Relaxed structures: Fe5Si3

Biaxial strain was applied to Fe5Si3 in the (0001) plane. Positive strain is tensile. The atoms and the rest of the lattice relaxed, so that the only stress is the imposed one.

Fe5Si3 (P63/mcm), spin-polarized, relaxed in PBE (Quantum ESPRESSO):
{"group": "P6_3/mcm", "cell": {"a": 6.703, "c": 4.68}, "sites": [["Fe", "4d", "1/3", "2/3", 0], ["Fe", "6g", 0, 0.2391, 0.25], ["Si", "6g", 0, 0.3953, 0.75]]}

Fe5Si3 (P63/mcm), -2% biaxial strain in the (0001) plane, spin-polarized, relaxed in PBE (Quantum ESPRESSO):
{"group": "P6_3/mcm", "cell": {"a": 6.569, "c": 4.734}, "sites": [["Fe", "4d", "1/3", "2/3", 0], ["Fe", "6g", 0, 0.2368, 0.25], ["Si", "6g", 0, 0.3972, 0.75]]}

Fe5Si3 (P63/mcm), -1% biaxial strain in the (0001) plane, spin-polarized, relaxed in PBE (Quantum ESPRESSO):
{"group": "P6_3/mcm", "cell": {"a": 6.636, "c": 4.706}, "sites": [["Fe", "4d", "1/3", "2/3", 0], ["Fe", "6g", 0, 0.238, 0.25], ["Si", "6g", 0, 0.3962, 0.75]]}

Fe5Si3 (P63/mcm), +1% biaxial strain in the (0001) plane, spin-polarized, relaxed in PBE (Quantum ESPRESSO):
{"group": "P6_3/mcm", "cell": {"a": 6.77, "c": 4.659}, "sites": [["Fe", "4d", "1/3", "2/3", 0], ["Fe", "6g", 0, 0.24, 0.25], ["Si", "6g", 0, 0.3948, 0.75]]}

Fe5Si3 (P63/mcm), +2% biaxial strain in the (0001) plane, spin-polarized, relaxed in PBE (Quantum ESPRESSO):
{"group": "P6_3/mcm", "cell": {"a": 6.837, "c": 4.637}, "sites": [["Fe", "4d", "1/3", "2/3", 0], ["Fe", "6g", 0, 0.241, 0.25], ["Si", "6g", 0, 0.3944, 0.75]]}

Fe5Si3 (P63/mcm), +2% biaxial strain in the (0001) plane, other dimensions held, spin-polarized, relaxed in PBE (Quantum ESPRESSO):
{"group": "P6_3/mcm", "cell": {"a": 6.837, "c": 4.68}, "sites": [["Fe", "4d", "1/3", "2/3", 0], ["Fe", "6g", 0, 0.2411, 0.25], ["Si", "6g", 0, 0.3945, 0.75]]}
